Computed properties of Pb3Se4 (C2/m)

Pb3Se4 was modelled from Sn3Se4 (C2/m) by replacing Sn by Pb.

We optimised the atoms and lattice with plane-wave r2SCAN in VASP, keeping the symmetry. We then ran the hybrid HSE06 (VASP) on the result. For comparison we relaxed it with PBEsol (VASP) and the machine-learned potential PET-OMAD-S.

Computing times, on virtual CPUs of a shared Intel Xeon server
Method | k-points | One run
r2SCAN (VASP) | 10×7×10 | not given
r2SCAN (GPAW) | 10×7×10 | 22 min on 8 CPUs
PBEsol (VASP) | 10×7×10 | not given
r2SCAN+D3(BJ) (VASP) | 10×7×10 | not given
TM (VASP) | 10×7×10 | not given
HSE06 (VASP) | 8×6×8 | not given
PET-OMAD-S | n/a | under 1 s on 1 CPU
One run is the wall time to compute the 7-atom cell from scratch, at fixed geometry with those k-points, plus any analysis of its bands, orbitals and charges, which differs between methods. HSE06 (VASP) takes its exact exchange from every second k-point along each axis.

HSE06 tends to make a metal's bands too wide and its moments too large, so a GGA is often nearer to measurement. The density of states is a broadened average over interpolated bands, and can be 20% or more from the value at the Fermi level itself.

The crystal is monoclinic, C2/m (No. 12), with a = 15.528 Å, b = 4.191 Å, c = 7.243 Å, β = 115.2°. Its sites are Se 4i (0.1183, 0, 0.448), 4i (0.3661, 0, 0.014); Pb 2a (0, 0, 0), 4i (0.2697, 0, 0.288).

Method | Formation energy (eV/atom) | Volume per atom (Å³) | Bulk modulus (GPa) | Density of states at E_F (states/eV per atom)
r2SCAN | −0.421 | 30.45 | n/a | 0.51
HSE06 | n/a | n/a | n/a | 0.40
PBEsol | −0.301 | 29.44 | n/a | 0.51
PET-OMAD-S | −0.294 | 29.56 | 30 | n/a

It has no band gap in r2SCAN, and the states at the Fermi level are mainly Se p and Pb s. It has none in HSE06 either.

At 0 K, PET-OMAD-S finds no imaginary vibration in a supercell of 14 atoms.